Computed properties of TiNbRu2 (Cmcm)

TiNbRu2 was built from TiTaRu2 (Cmcm; itself made from TiRu by substitution) by replacing Ta by Nb.

How was it computed?
The geometry is from r2SCAN (our DFT code, 500 eV cutoff) under symmetry constraints. Values from the hybrid HSE06 (our DFT code), PBEsol (our DFT code) and the machine-learned potential PET-OMat-S follow a separate relaxation.

Computing times, on virtual CPUs of a shared AMD EPYC server
Method | k-points | One run
r2SCAN (our DFT code) | 8×8×9 | 91 s on 1 CPU
r2SCAN (VASP) | 8×8×9 | not given
PBEsol (our DFT code) | 8×8×9 | 50 s on 1 CPU
OFR2 (VASP) | 8×8×9 | not given
r2SCAN+SOC (our DFT code) | 8×8×9 | 1.8 min on 2 CPUs
HSE06 (our DFT code) | 7×7×7 | 51 s on 6 CPUs
HISS (our DFT code) | 7×7×7 | 50 s on 6 CPUs
PET-OMat-S | n/a | under 1 s on 1 CPU
One run is the wall time to compute the 8-atom cell from scratch, at fixed geometry with those k-points, plus any analysis of its bands, orbitals and charges, which differs between methods.

HSE06 tends to make a metal's bands too wide and its moments too large, so a GGA is often nearer to measurement. The density of states is a broadened average over interpolated bands, and can be 20% or more from the value at the Fermi level itself. A review of the runs doubts the density of states, as the average over energy may be far from the value at the Fermi level itself, and can even change the other way.

Where are the atoms?
data_TiNbRu2
_symmetry_space_group_name_H-M 'Cmcm'
_symmetry_Int_Tables_number 63
_cell_length_a 6.247
_cell_length_b 8.801
_cell_length_c 4.393
_cell_angle_alpha 90
_cell_angle_beta 90
_cell_angle_gamma 90
loop_
_atom_site_label
_atom_site_fract_x
_atom_site_fract_y
_atom_site_fract_z
Ti1 0 0.1243 0.75
Ru1 0.2458 0.1249 0.25
Nb1 0 0.3745 0.25

What is known of its stability?
At 0 K, PBEsol finds an imaginary vibration in a supercell of 96 atoms, which may only come from too few k-points.

What does the calculation predict?
Property | r2SCAN | HSE06 | PBEsol | PET-OMat-S
Formation energy (eV/atom) | −0.535 | −0.665 | −0.460 | −0.444
Volume per atom (Å³) | 15.10 | 14.89 | 14.81 | 15.38
Bulk modulus (GPa) | n/a | n/a | 245 | 215
Density of states at E_F (states/eV per atom) | 1.00 | 0.56 | 1.02 | n/a
Shear modulus (GPa) | n/a | n/a | 67 | 66
Debye temperature from elasticity (K) | n/a | n/a | 361 | 360
Highest phonon at Γ (cm⁻¹) | n/a | n/a | 261 | 249

It has no band gap in r2SCAN, and the states at the Fermi level are mainly Ru d, Nb d and Ti d. It has none in HSE06 or HISS either.